Relaxed structures: SrNiCu2

One point defect at a time was put into SrNiCu2: Cu vacancy (site 1 of 2); Sr vacancy; C interstitial. The perfect cell has 32 atoms. Its lattice was held, and the atoms relaxed.

SrNiCu2 (R3m), relaxed in PBEsol:
{"group": "R3m", "cell": {"a": 4.111, "c": 15.249}, "sites": [["Cu", "3a", 0, 0, 0.5033], ["Cu", "3a", 0, 0, 0.8123], ["Ni", "3a", 0, 0, 0.1869], ["Sr", "3a", 0, 0, 0.0001]]}

SrNiCu2 (R3m), relaxed in r2SCAN+rVV10:
{"group": "R3m", "cell": {"a": 4.114, "c": 15.359}, "sites": [["Cu", "3a", 0, 0, 0.5036], ["Cu", "3a", 0, 0, 0.8125], ["Ni", "3a", 0, 0, 0.1865], ["Sr", "3a", 0, 0, 0]]}

A neutral Cu vacancy (site 1 of 2) in SrNiCu2 (R3m), 32-atom cell, relaxed in r2SCAN:
{"group": "R3m", "cell": {"a": 8.262, "c": 30.95}, "sites": [["Cu", "3a", 0, 0, 0.0929], ["Cu", "3a", 0, 0, 0.2482], ["Cu", "3a", 0, 0, 0.5934], ["Cu", "9b", 0.0001, 0.5, 0.2482], ["Cu", "9b", 0.0002, 0.5001, 0.5935], ["Cu", "9b", 0.1674, 0.3348, 0.0816], ["Cu", "9b", 0.1714, 0.3428, 0.4264], ["Ni", "3a", 0, 0, 0.4068], ["Ni", "3a", 0, 0, 0.907], ["Ni", "9b", 0.0043, 0.5021, 0.4076], ["Ni", "9b", 0.1667, 0.3334, 0.2403], ["Sr", "3a", 0, 0, 0.0005], ["Sr", "3a", 0, 0, 0.4994], ["Sr", "9b", 0.0013, 0.5006, 0.9999], ["Sr", "9b", 0.1672, 0.3345, 0.8335]]}

A neutral Cu vacancy (site 1 of 2) in SrNiCu2 (R3m), 32-atom cell, relaxed in PBEsol:
{"group": "R3m", "cell": {"a": 8.223, "c": 30.499}, "sites": [["Cu", "3a", 0, 0, 0.4062], ["Cu", "3a", 0, 0, 0.7515], ["Cu", "3a", 0, 0, 0.9068], ["Cu", "9b", 0.0013, 0.5007, 0.2516], ["Cu", "9b", 0.0098, 0.5049, 0.9064], ["Cu", "9b", 0.1667, 0.3334, 0.085], ["Cu", "9b", 0.1668, 0.3336, 0.7394], ["Ni", "3a", 0, 0, 0.0935], ["Ni", "3a", 0, 0, 0.5935], ["Ni", "9b", 0, 0.5, 0.0935], ["Ni", "9b", 0.1691, 0.3381, 0.9263], ["Sr", "3a", 0, 0, 0.5007], ["Sr", "3a", 0, 0, 0.9996], ["Sr", "9b", 0.0011, 0.5006, 0.4999], ["Sr", "9b", 0.1672, 0.3344, 0.3335]]}

A neutral Cu vacancy (site 1 of 2) in SrNiCu2 (R3m), 32-atom cell, relaxed in r2SCAN+rVV10:
{"group": "R3m", "cell": {"a": 8.228, "c": 30.718}, "sites": [["Cu", "3a", 0, 0, 0.4063], ["Cu", "3a", 0, 0, 0.7517], ["Cu", "3a", 0, 0, 0.9069], ["Cu", "9b", 0.0014, 0.5007, 0.2517], ["Cu", "9b", 0.0099, 0.505, 0.9066], ["Cu", "9b", 0.1667, 0.3334, 0.0851], ["Cu", "9b", 0.1668, 0.3335, 0.7395], ["Ni", "3a", 0, 0, 0.0933], ["Ni", "3a", 0, 0, 0.5935], ["Ni", "9b", 0.0001, 0.5, 0.0933], ["Ni", "9b", 0.1691, 0.3382, 0.926], ["Sr", "3a", 0, 0, 0.5007], ["Sr", "3a", 0, 0, 0.9996], ["Sr", "9b", 0.0012, 0.5006, 0.4998], ["Sr", "9b", 0.1672, 0.3345, 0.3334]]}

A neutral Sr vacancy in SrNiCu2 (R3m), 32-atom cell, relaxed in r2SCAN:
{"group": "R3m", "cell": {"a": 8.262, "c": 30.95}, "sites": [["Cu", "3a", 0, 0, 0.0814], ["Cu", "3a", 0, 0, 0.2496], ["Cu", "3a", 0, 0, 0.594], ["Cu", "3a", 0, 0, 0.7493], ["Cu", "9b", 0.0003, 0.5001, 0.0939], ["Cu", "9b", 0.001, 0.5005, 0.2459], ["Cu", "9b", 0.0018, 0.5009, 0.5929], ["Cu", "9b", 0.1671, 0.3342, 0.0834], ["Ni", "3a", 0, 0, 0.4076], ["Ni", "3a", 0, 0, 0.9089], ["Ni", "9b", 0.0006, 0.5003, 0.9075], ["Ni", "9b", 0.0028, 0.5014, 0.4087], ["Sr", "3a", 0, 0, 0.5004], ["Sr", "9b", 0.0003, 0.5001, 0.0004], ["Sr", "9b", 0.1671, 0.3341, 0.8333]]}

A neutral Sr vacancy in SrNiCu2 (R3m), 32-atom cell, relaxed in PBEsol:
{"group": "R3m", "cell": {"a": 8.223, "c": 30.499}, "sites": [["Cu", "3a", 0, 0, 0.2501], ["Cu", "3a", 0, 0, 0.4057], ["Cu", "3a", 0, 0, 0.75], ["Cu", "3a", 0, 0, 0.9186], ["Cu", "9b", 0.0007, 0.5004, 0.25], ["Cu", "9b", 0.1669, 0.3337, 0.2389], ["Cu", "9b", 0.1671, 0.3342, 0.0873], ["Cu", "9b", 0.1677, 0.3354, 0.7399], ["Ni", "3a", 0, 0, 0.0913], ["Ni", "3a", 0, 0, 0.5929], ["Ni", "9b", 0.167, 0.3341, 0.4262], ["Ni", "9b", 0.1682, 0.3363, 0.9253], ["Sr", "3a", 0, 0, 0.4997], ["Sr", "9b", 0.0013, 0.5007, 0.5001], ["Sr", "9b", 0.1668, 0.3335, 0.333]]}

A neutral Sr vacancy in SrNiCu2 (R3m), 32-atom cell, relaxed in r2SCAN+rVV10:
{"group": "R3m", "cell": {"a": 8.228, "c": 30.718}, "sites": [["Cu", "3a", 0, 0, 0.2503], ["Cu", "3a", 0, 0, 0.4059], ["Cu", "3a", 0, 0, 0.7505], ["Cu", "3a", 0, 0, 0.9194], ["Cu", "9b", 0.0008, 0.5004, 0.2502], ["Cu", "9b", 0.1668, 0.3337, 0.2392], ["Cu", "9b", 0.1671, 0.3343, 0.0872], ["Cu", "9b", 0.1676, 0.3352, 0.74], ["Ni", "3a", 0, 0, 0.0906], ["Ni", "3a", 0, 0, 0.5925], ["Ni", "9b", 0.167, 0.334, 0.4261], ["Ni", "9b", 0.1681, 0.3362, 0.925], ["Sr", "3a", 0, 0, 0.4996], ["Sr", "9b", 0.0011, 0.5006, 0.5], ["Sr", "9b", 0.1667, 0.3335, 0.3329]]}

A neutral C interstitial in SrNiCu2 (R3m), 32-atom cell, relaxed in r2SCAN:
33
Lattice="-8.2625 0 0 4.1312 -7.1555 0 4.1312 2.3852 10.3167" pbc="T T T"
Sr -2.128 -3.386 0.06
Ni 2.003 -5.954 2.128
Ni -2.128 -5.951 2.216
Ni -4.195 -2.381 2.276
Ni -0.062 -2.381 2.276
Cu -2.128 -1.184 2.438
Cu -4.192 -4.767 2.46
Cu -0.065 -4.767 2.46
Cu 2.003 -1.192 2.463
Cu 2.003 -3.591 2.821
Cu -4.206 -0.001 2.78
Cu -0.05 -0.001 2.78
Cu -2.128 -3.569 2.907
Sr -2.128 0.93 4.944
Sr -2.128 -5.92 5.084
Sr 0.04 -2.436 5.139
Sr 3.966 -2.436 5.139
C 2.003 -4.437 6.811
Ni 0.191 -4.583 7.196
Ni 3.815 -4.583 7.196
Ni -2.128 -1.108 7.357
Ni 2.003 -0.996 7.492
Cu -2.128 -3.484 7.557
Cu -4.21 0.138 7.598
Cu -0.047 0.138 7.598
Cu 2.003 1.37 7.945
Cu -2.128 1.176 8.022
Cu -0.121 -2.202 8.068
Cu 4.127 -2.202 8.068
Cu 2.003 -3.213 8.218
Sr -0.08 -4.685 10.217
Sr 4.086 -4.685 10.217
Sr 6.134 -1.134 10.287

A neutral C interstitial in SrNiCu2 (R3m), 32-atom cell, relaxed in PBEsol:
33
Lattice="-8.2229 0 0 4.1115 -7.1213 0 4.1115 2.3738 10.1662" pbc="T T T"
Sr -2.118 -3.361 0.051
Ni -2.118 -5.92 2.149
Ni 1.993 -5.926 2.09
Ni -4.174 -2.37 2.223
Ni -0.062 -2.37 2.223
Cu -4.171 -4.744 2.426
Cu -0.065 -4.744 2.426
Cu -6.229 -1.185 2.421
Cu -2.118 -1.179 2.414
Cu 1.993 -3.573 2.796
Cu -4.187 0 2.756
Cu -0.049 0 2.756
Cu -2.118 -3.552 2.875
Sr -2.118 0.931 4.879
Sr -2.118 -5.894 4.999
Sr 0.036 -2.413 5.059
Sr 3.95 -2.413 5.059
C 1.993 -4.395 6.701
Ni 0.18 -4.554 7.084
Ni 3.807 -4.554 7.084
Ni -2.118 -1.098 7.236
Cu -2.118 -3.469 7.439
Ni 1.993 -1.018 7.365
Cu -4.188 0.138 7.48
Cu -0.048 0.138 7.48
Cu 1.993 1.355 7.83
Cu -2.118 1.19 7.922
Cu -0.117 -2.198 7.963
Cu 4.104 -2.198 7.963
Cu 1.993 -3.232 8.161
Sr -0.09 -4.672 10.073
Sr 4.077 -4.672 10.073
Sr 6.105 -1.13 10.133

A neutral C interstitial in SrNiCu2 (R3m), 32-atom cell, relaxed in r2SCAN+rVV10:
33
Lattice="-8.228 0 0 4.114 -7.1257 0 4.114 2.3752 10.2392" pbc="T T T"
Sr -2.119 -3.368 0.057
Ni 1.995 -5.931 2.107
Ni -2.119 -5.926 2.181
Ni -4.177 -2.372 2.248
Ni -0.062 -2.372 2.248
Cu -4.174 -4.748 2.441
Cu -0.065 -4.748 2.441
Cu -6.233 -1.188 2.44
Cu -2.119 -1.181 2.424
Cu 1.995 -3.578 2.809
Cu -4.19 -0.002 2.77
Cu -0.049 -0.002 2.77
Cu -2.119 -3.555 2.895
Sr -2.119 0.917 4.91
Sr -2.119 -5.895 5.044
Sr 0.045 -2.423 5.101
Sr 3.945 -2.423 5.101
C 1.995 -4.398 6.737
Ni 0.183 -4.562 7.134
Ni 3.806 -4.562 7.134
Ni -2.119 -1.099 7.298
Ni 1.995 -1.002 7.427
Cu -2.119 -3.468 7.5
Cu -4.191 0.139 7.54
Cu -0.048 0.139 7.54
Cu 1.995 1.363 7.89
Cu -0.119 -2.194 8.017
Cu 4.108 -2.194 8.017
Cu -2.119 1.187 7.969
Cu 1.995 -3.216 8.181
Sr -0.083 -4.672 10.142
Sr 4.072 -4.672 10.142
Sr 6.109 -1.13 10.209
